Crystal record: NaInTe2 (C2)

This crystal was modelled from NaInS2 (C2) by replacing S by Te.

How was it computed?
We optimised the atoms and lattice with plane-wave r2SCAN in VASP, keeping the symmetry. We then ran the hybrid HSE06 (VASP) on the result.

Computing times, on virtual CPUs of a shared Intel Xeon server
Method | k-points | One run
r2SCAN (VASP) | 8×8×4 | not given
TASK (GPAW) | 8×8×4 | 3.2 min on 2 CPUs
MS2 (GPAW) | 8×8×4 | 6.2 min on 2 CPUs
HSE06 (VASP) | 4×4×2 | not given
DD-r2SCANH (VASP) | 4×4×2 | not given
One run is the wall time to compute the 4-atom cell from scratch, at fixed geometry with those k-points, plus any analysis of its bands, orbitals and charges, which differs between methods. One run of DD-r2SCANH (VASP) leaves out the run for its permittivity.

Spin-orbit coupling is left out of the gap, though the crystal holds Te. A mobility here is the drift mobility that phonons alone allow, with no impurities, defects or alloy disorder; a Hall mobility can be 0.6 to 2 times that. It is from the Boltzmann equation at the r2SCAN geometry, with bands fitted to a separate HSE06 run and spin–orbit coupling added. The phonons and couplings are PBEsol's, as the program for them takes no meta-GGA. The phonons are adjusted to match the speeds of sound and zone-centre vibrations of r2SCAN (VASP), and PBEsol's permittivity is lowered by a rule tuned to measured ones. In tests with r2SCAN the mobility was 0.7 to 1.2 times the highest measured one for the purest crystals (Si, Ge, GaAs and InP). Across 33 crystals this ratio was typically 1.3, as it was with PBEsol, and between 0.8 and 5 in four cases out of five. A change of under about 10% can be numerical.

What does the calculation predict?
Band gap (eV): r2SCAN gives 1.12, HSE06 gives 1.43
Formation energy (eV/atom): r2SCAN gives −0.729
Volume per atom (Å³): r2SCAN gives 33.21
Electron mobility at 300 K (mean over directions), in cm²/(V s): r2SCAN gives 442

In r2SCAN the gap is direct; the valence edge is mainly Te p; the conduction edge is mainly In s, Te s and Te p. Local-orbital LDA in the program GPAW disagrees on the band gap, giving 0.41 eV. LDA in the program GPAW disagrees on the band gap, giving 0.47 eV. RevTPSS in the program VASP has no result, as its relaxation didn't settle in 14 steps.

What has been measured?
A sample of this composition has been made, with a cell that fits I4/mcm (quoted by Elbaa et al., 2026).

What is known of its stability?
At 0 K, r2SCAN finds no imaginary vibration at the zone centre.

Where are the atoms?
The crystal is monoclinic (C2). Its primitive cell in POSCAR format:
NaInTe2
1.0
3.5495 -2.5603 -0.0118
3.5495 2.5603 -0.0118
-1.562 0 7.3135
Na Te In
1 2 1
Direct
0.9846 0.0154 0
0.6398 0.7367 0.2565
0.2633 0.3602 0.7435
0.7206 0.2794 0.5